Relaxed structures: Nb2Ge

In Nb2Ge, one Nb atom in 16 was replaced by Ti, Zr or Hf. All runs used one cell of 24 atoms, in which the atoms and the lattice relaxed.

Nb2Ge (I4/mcm), relaxed in r2SCAN:
{"group": "I4/mcm", "cell": {"a": 6.194, "c": 5.327}, "sites": [["Ge", "4a", 0, 0, 0.25], ["Nb", "8h", 0.1597, 0.3403, 0]]}

Nb2Ge (I4/mcm), relaxed in PBEsol:
{"group": "I4/mcm", "cell": {"a": 6.147, "c": 5.291}, "sites": [["Ge", "4a", 0, 0, 0.25], ["Nb", "8h", 0.1591, 0.3409, 0]]}

Nb2Ge (I4/mcm), relaxed in r2SCAN+SOC:
{"group": "I4/mcm", "cell": {"a": 6.194, "c": 5.327}, "sites": [["Ge", "4a", 0, 0, 0.25], ["Nb", "8h", 0.1597, 0.3403, 0]]}

Nb2Ge (I4/mcm), relaxed in HSE06:
{"group": "I4/mcm", "cell": {"a": 6.175, "c": 5.301}, "sites": [["Ge", "4a", 0, 0, 0.25], ["Nb", "8h", 0.1611, 0.3389, 0]]}

Nb2Ge (I4/mcm), relaxed in HSEsol:
{"group": "I4/mcm", "cell": {"a": 6.137, "c": 5.263}, "sites": [["Ge", "4a", 0, 0, 0.25], ["Nb", "8h", 0.1612, 0.3388, 0]]}

Ti substituting for Nb in Nb2Ge (I4/mcm), 1 in 16, relaxed in r2SCAN:
{"group": "Imm2", "cell": {"a": 8.752, "b": 10.624, "c": 8.76}, "sites": [["Ge", "8e", 0.2478, 0.1239, 0.7507], ["Ge", "8e", 0.2497, 0.3745, 0.7498], ["Nb", "2a", 0, 0, 0.1603], ["Nb", "2b", 0, 0.5, 0.1587], ["Nb", "2b", 0, 0.5, 0.8405], ["Nb", "4c", 0.1582, 0.5, 0.5002], ["Nb", "4c", 0.1589, 0, 0.4993], ["Nb", "4d", 0, 0.249, 0.658], ["Nb", "4d", 0, 0.251, 0.3395], ["Nb", "8e", 0.1588, 0.2497, 0.0003], ["Ti", "2a", 0, 0, 0.8432]]}

Ti substituting for Nb in Nb2Ge (I4/mcm), 1 in 16, relaxed in PBEsol:
{"group": "Imm2", "cell": {"a": 8.687, "b": 10.555, "c": 8.691}, "sites": [["Ge", "8e", 0.2476, 0.1239, 0.7509], ["Ge", "8e", 0.2498, 0.3746, 0.7497], ["Nb", "2a", 0, 0, 0.1594], ["Nb", "2b", 0, 0.5, 0.1584], ["Nb", "2b", 0, 0.5, 0.8407], ["Nb", "4c", 0.1577, 0.5, 0.5002], ["Nb", "4c", 0.1585, 0, 0.4993], ["Nb", "4d", 0, 0.2491, 0.6577], ["Nb", "4d", 0, 0.2511, 0.3399], ["Nb", "8e", 0.1584, 0.25, 0.0003], ["Ti", "2a", 0, 0, 0.8435]]}

Ti substituting for Nb in Nb2Ge (I4/mcm), 1 in 16, relaxed in r2SCAN+SOC:
{"group": "Imm2", "cell": {"a": 8.751, "b": 10.623, "c": 8.76}, "sites": [["Ge", "8e", 0.2478, 0.1239, 0.7507], ["Ge", "8e", 0.2497, 0.3745, 0.7498], ["Nb", "2a", 0, 0, 0.1601], ["Nb", "2b", 0, 0.5, 0.1587], ["Nb", "2b", 0, 0.5, 0.8407], ["Nb", "4c", 0.1581, 0.5, 0.5002], ["Nb", "4c", 0.1588, 0, 0.4993], ["Nb", "4d", 0, 0.249, 0.6579], ["Nb", "4d", 0, 0.251, 0.3395], ["Nb", "8e", 0.1587, 0.2496, 0.0003], ["Ti", "2a", 0, 0, 0.8433]]}

Ti substituting for Nb in Nb2Ge (I4/mcm), 1 in 16, relaxed in HSE06:
{"group": "Imm2", "cell": {"a": 8.725, "b": 10.57, "c": 8.733}, "sites": [["Ge", "8e", 0.2479, 0.124, 0.7506], ["Ge", "8e", 0.2496, 0.3745, 0.7499], ["Nb", "2a", 0, 0, 0.1618], ["Nb", "2b", 0, 0.5, 0.16], ["Nb", "2b", 0, 0.5, 0.8396], ["Nb", "4c", 0.1592, 0.5, 0.5002], ["Nb", "4c", 0.16, 0, 0.4993], ["Nb", "4d", 0, 0.2488, 0.659], ["Nb", "4d", 0, 0.2509, 0.338], ["Nb", "8e", 0.1599, 0.2495, 0.0003], ["Ti", "2a", 0, 0, 0.8423]]}

Ti substituting for Nb in Nb2Ge (I4/mcm), 1 in 16, relaxed in HSEsol:
{"group": "Imm2", "cell": {"a": 8.668, "b": 10.497, "c": 8.677}, "sites": [["Ge", "8e", 0.2477, 0.1239, 0.7508], ["Ge", "8e", 0.2497, 0.3745, 0.7498], ["Nb", "2a", 0, 0, 0.1613], ["Nb", "2b", 0, 0.5, 0.1601], ["Nb", "2b", 0, 0.5, 0.8394], ["Nb", "4c", 0.1594, 0.5, 0.5002], ["Nb", "4c", 0.1603, 0, 0.4994], ["Nb", "4d", 0, 0.2489, 0.6592], ["Nb", "4d", 0, 0.251, 0.338], ["Nb", "8e", 0.1601, 0.2497, 0.0003], ["Ti", "2a", 0, 0, 0.8421]]}

Zr substituting for Nb in Nb2Ge (I4/mcm), 1 in 16, relaxed in r2SCAN:
{"group": "Imm2", "cell": {"a": 8.807, "b": 10.67, "c": 8.781}, "sites": [["Ge", "8e", 0.2478, 0.3741, 0.2492], ["Ge", "8e", 0.2484, 0.3745, 0.7491], ["Nb", "2a", 0, 0, 0.1722], ["Nb", "2b", 0, 0.5, 0.1578], ["Nb", "2b", 0, 0.5, 0.8403], ["Nb", "4c", 0.156, 0.5, 0.4994], ["Nb", "4c", 0.1601, 0, 0.4991], ["Nb", "4d", 0, 0.249, 0.6568], ["Nb", "4d", 0, 0.2495, 0.3399], ["Nb", "8e", 0.1593, 0.2502, 0.9995], ["Zr", "2a", 0, 0, 0.8483]]}

Zr substituting for Nb in Nb2Ge (I4/mcm), 1 in 16, relaxed in PBEsol:
{"group": "Imm2", "cell": {"a": 8.741, "b": 10.597, "c": 8.711}, "sites": [["Ge", "8e", 0.2477, 0.3742, 0.2494], ["Ge", "8e", 0.2486, 0.3745, 0.7489], ["Nb", "2a", 0, 0, 0.171], ["Nb", "2b", 0, 0.5, 0.1573], ["Nb", "2b", 0, 0.5, 0.8402], ["Nb", "4c", 0.1557, 0.5, 0.4995], ["Nb", "4c", 0.1598, 0, 0.4992], ["Nb", "4d", 0, 0.2489, 0.6569], ["Nb", "4d", 0, 0.2495, 0.3405], ["Nb", "8e", 0.1589, 0.2505, 0.9994], ["Zr", "2a", 0, 0, 0.8485]]}

Zr substituting for Nb in Nb2Ge (I4/mcm), 1 in 16, relaxed in r2SCAN+SOC:
{"group": "Imm2", "cell": {"a": 8.806, "b": 10.67, "c": 8.781}, "sites": [["Ge", "8e", 0.2477, 0.3741, 0.2492], ["Ge", "8e", 0.2484, 0.3745, 0.7491], ["Nb", "2a", 0, 0, 0.172], ["Nb", "2b", 0, 0.5, 0.1578], ["Nb", "2b", 0, 0.5, 0.8404], ["Nb", "4c", 0.1561, 0.5, 0.4994], ["Nb", "4c", 0.16, 0, 0.4991], ["Nb", "4d", 0, 0.249, 0.6567], ["Nb", "4d", 0, 0.2495, 0.3399], ["Nb", "8e", 0.1593, 0.2501, 0.9995], ["Zr", "2a", 0, 0, 0.8483]]}

Zr substituting for Nb in Nb2Ge (I4/mcm), 1 in 16, relaxed in HSE06:
{"group": "Imm2", "cell": {"a": 8.779, "b": 10.621, "c": 8.752}, "sites": [["Ge", "8e", 0.248, 0.3741, 0.2491], ["Ge", "8e", 0.2482, 0.3745, 0.7491], ["Nb", "2a", 0, 0, 0.1744], ["Nb", "2b", 0, 0.5, 0.1595], ["Nb", "2b", 0, 0.5, 0.8398], ["Nb", "4c", 0.1567, 0.5, 0.4993], ["Nb", "4c", 0.1609, 0, 0.4989], ["Nb", "4d", 0, 0.249, 0.6573], ["Nb", "4d", 0, 0.2495, 0.3382], ["Nb", "8e", 0.1604, 0.25, 0.9995], ["Zr", "2a", 0, 0, 0.8482]]}

Zr substituting for Nb in Nb2Ge (I4/mcm), 1 in 16, relaxed in HSEsol:
{"group": "Imm2", "cell": {"a": 8.722, "b": 10.546, "c": 8.696}, "sites": [["Ge", "8e", 0.248, 0.3742, 0.2492], ["Ge", "8e", 0.2484, 0.3745, 0.749], ["Nb", "2a", 0, 0, 0.1736], ["Nb", "2b", 0, 0.5, 0.1595], ["Nb", "2b", 0, 0.5, 0.8395], ["Nb", "4c", 0.1568, 0.5, 0.4994], ["Nb", "4c", 0.1612, 0, 0.499], ["Nb", "4d", 0, 0.249, 0.6577], ["Nb", "4d", 0, 0.2495, 0.3382], ["Nb", "8e", 0.1606, 0.2503, 0.9995], ["Zr", "2a", 0, 0, 0.8482]]}

Hf substituting for Nb in Nb2Ge (I4/mcm), 1 in 16, relaxed in r2SCAN:
{"group": "Imm2", "cell": {"a": 8.801, "b": 10.649, "c": 8.782}, "sites": [["Ge", "8e", 0.248, 0.3743, 0.2489], ["Ge", "8e", 0.2485, 0.3744, 0.7495], ["Hf", "2a", 0, 0, 0.8478], ["Nb", "2a", 0, 0, 0.1719], ["Nb", "2b", 0, 0.5, 0.1574], ["Nb", "2b", 0, 0.5, 0.8403], ["Nb", "4c", 0.1571, 0.5, 0.4995], ["Nb", "4c", 0.1596, 0, 0.4993], ["Nb", "4d", 0, 0.2486, 0.6572], ["Nb", "4d", 0, 0.2499, 0.3399], ["Nb", "8e", 0.1591, 0.2492, 0.9993]]}

Hf substituting for Nb in Nb2Ge (I4/mcm), 1 in 16, relaxed in PBEsol:
{"group": "Imm2", "cell": {"a": 8.736, "b": 10.58, "c": 8.712}, "sites": [["Ge", "8e", 0.2479, 0.3744, 0.249], ["Ge", "8e", 0.2486, 0.3745, 0.7493], ["Hf", "2a", 0, 0, 0.8483], ["Nb", "2a", 0, 0, 0.1712], ["Nb", "2b", 0, 0.5, 0.1568], ["Nb", "2b", 0, 0.5, 0.8402], ["Nb", "4c", 0.1566, 0.5, 0.4995], ["Nb", "4c", 0.1593, 0, 0.4994], ["Nb", "4d", 0, 0.2485, 0.6573], ["Nb", "4d", 0, 0.2499, 0.3406], ["Nb", "8e", 0.1587, 0.2495, 0.9992]]}

Hf substituting for Nb in Nb2Ge (I4/mcm), 1 in 16, relaxed in r2SCAN+SOC:
{"group": "Imm2", "cell": {"a": 8.8, "b": 10.647, "c": 8.782}, "sites": [["Ge", "8e", 0.2481, 0.3743, 0.2489], ["Ge", "8e", 0.2485, 0.3745, 0.7496], ["Hf", "2a", 0, 0, 0.8477], ["Nb", "2a", 0, 0, 0.1715], ["Nb", "2b", 0, 0.5, 0.1574], ["Nb", "2b", 0, 0.5, 0.8404], ["Nb", "4c", 0.1571, 0.5, 0.4995], ["Nb", "4c", 0.1595, 0, 0.4994], ["Nb", "4d", 0, 0.2486, 0.6572], ["Nb", "4d", 0, 0.2498, 0.3399], ["Nb", "8e", 0.1591, 0.249, 0.9994]]}

Hf substituting for Nb in Nb2Ge (I4/mcm), 1 in 16, relaxed in HSE06:
{"group": "Imm2", "cell": {"a": 8.777, "b": 10.605, "c": 8.753}, "sites": [["Ge", "8e", 0.2479, 0.3743, 0.2487], ["Ge", "8e", 0.2482, 0.3744, 0.7494], ["Hf", "2a", 0, 0, 0.8484], ["Nb", "2a", 0, 0, 0.1745], ["Nb", "2b", 0, 0.5, 0.159], ["Nb", "2b", 0, 0.5, 0.8397], ["Nb", "4c", 0.1575, 0.5, 0.4994], ["Nb", "4c", 0.1606, 0, 0.4991], ["Nb", "4d", 0, 0.2486, 0.6576], ["Nb", "4d", 0, 0.2498, 0.3383], ["Nb", "8e", 0.1602, 0.2491, 0.9993]]}

Hf substituting for Nb in Nb2Ge (I4/mcm), 1 in 16, relaxed in HSEsol:
{"group": "Imm2", "cell": {"a": 8.72, "b": 10.53, "c": 8.696}, "sites": [["Ge", "8e", 0.248, 0.3743, 0.2489], ["Ge", "8e", 0.2484, 0.3744, 0.7493], ["Hf", "2a", 0, 0, 0.8482], ["Nb", "2a", 0, 0, 0.1737], ["Nb", "2b", 0, 0.5, 0.159], ["Nb", "2b", 0, 0.5, 0.8393], ["Nb", "4c", 0.1577, 0.5, 0.4994], ["Nb", "4c", 0.1608, 0, 0.4992], ["Nb", "4d", 0, 0.2486, 0.658], ["Nb", "4d", 0, 0.2498, 0.3384], ["Nb", "8e", 0.1604, 0.2493, 0.9993]]}
